Magnetic moments of NaLiV4O8 (P-1)

The starting structure is that of Li2TiV3O8 (P-1), with the Li on one of its sites replaced by Na, and Ti replaced by V.

VASP relaxed the atoms and the lattice in PBE+U, with PBE PAW potentials (Li_sv, O, Na_pv, V_pv), a 520 eV cutoff, Gaussian smearing of 0.05 eV, U = 3.25 eV on V d and 5×4×2 k-points along the computed cell's own vectors. r2SCAN was run once at that geometry, with no U, from the same starting spins. The spins are collinear and spin–orbit coupling is left out, so no moment has an orbital part. An atom's moment is the part within a sphere round it, so the atoms' moments needn't add up to the cell's. In a test, such moments on V to Ni lay typically 0.2 to 0.4 μB from measured ordered moments. In a test, a search of spin orders like the one below ended with antiparallel spins for three in four known antiferromagnets, and with parallel ones for seven in eight ferromagnets.

Computing times, on virtual CPUs of a shared Intel Xeon server
Method | k-points | Work | Runs | Total CPU time
PBE+U (VASP) | 5×4×2 | 1 cell of 28 atoms, relaxed | 5 | 29 h
r2SCAN (VASP) | 5×4×2 | 1 cell of 28 atoms, fixed geometry | 1 | 3.7 h
A total includes any relaxation, mostly from another method's geometry, and further runs for band edges, spin states, other properties or references, whose cells and meshes can differ.

The PBE+U formation energy is against the pure elements, each relaxed by the same method but with no U on V. It includes the fitted corrections of Wang et al. (2021) that the Materials Project uses: −0.687 eV for each O and −1.700 eV for each V. In a test on known compounds, such values lay typically 0.05 eV per atom from measured enthalpies, and over 0.18 in one case of ten. It doesn't show whether the crystal is stable against other compounds.

The crystal is triclinic, P-1 (No. 2), with a = 6.083 Å, b = 6.089 Å, c = 10.484 Å, α = 73.1°, β = 73.6°, γ = 60.6°. These and the sites are of the conventional cell, and the computed one has 28 atoms.

Element | Site | Position | Spin moment in PBE+U (μB) | Spin moment in r2SCAN (μB)
Li | 2i | 0.5743, 0.5590, 0.3094 | 0.00 | 0.00
O | 2i | 0.1573, 0.1292, 0.5935 | −0.04 | −0.04
O | 2i | 0.6345, 0.6288, 0.1056 | −0.02 | −0.02
O | 2i | 0.0819, 0.6449, 0.6231 | −0.02 | −0.02
O | 2i | 0.5842, 0.1535, 0.1152 | −0.01 | −0.01
O | 2i | 0.3676, 0.3460, 0.3726 | −0.02 | −0.02
O | 2i | 0.1504, 0.1601, 0.1275 | −0.04 | −0.04
O | 2i | 0.6404, 0.0906, 0.6207 | −0.01 | −0.01
O | 2i | 0.1741, 0.5811, 0.1142 | −0.02 | −0.02
Na | 2i | 0.0586, 0.0651, 0.8103 | 0.00 | 0.00
V | 2i | 0.2579, 0.2470, 0.2501 | 1.07 | 1.17
V | 1d | 1/2, 0, 0 | 1.86 | 1.70
V | 1e | 1/2, 1/2, 0 | 1.06 | 1.15
V | 1f | 1/2, 0, 1/2 | 1.07 | 1.21
V | 1g | 0, 1/2, 1/2 | 1.88 | 1.76
V | 1b | 0, 0, 1/2 | 1.87 | 1.74
V | 1c | 0, 1/2, 0 | 1.87 | 1.73

Net spin moment of the 28-atom cell: PBE+U gives 12.00 μB, r2SCAN gives 12.00 μB
Formation energy: PBE+U gives −2.453 eV/atom
Volume: PBE+U gives 11.39 Å³ per atom

In PBE+U the state given has parallel spins, and a gap at the computed k-points. Its spins started with sizes of 3 μB on V. The crystal was first relaxed from a start with parallel spins, and two other patterns of signs were then tried at that geometry. The first state is the one given. The nearest other had antiparallel spins that cancel, and lay within 1 meV per atom of V of it, above or below. So small a difference leaves the true order open. The relaxation kept the symmetry of the atoms and their starting spins. Any distortions of under 0.02 Å were then averaged out.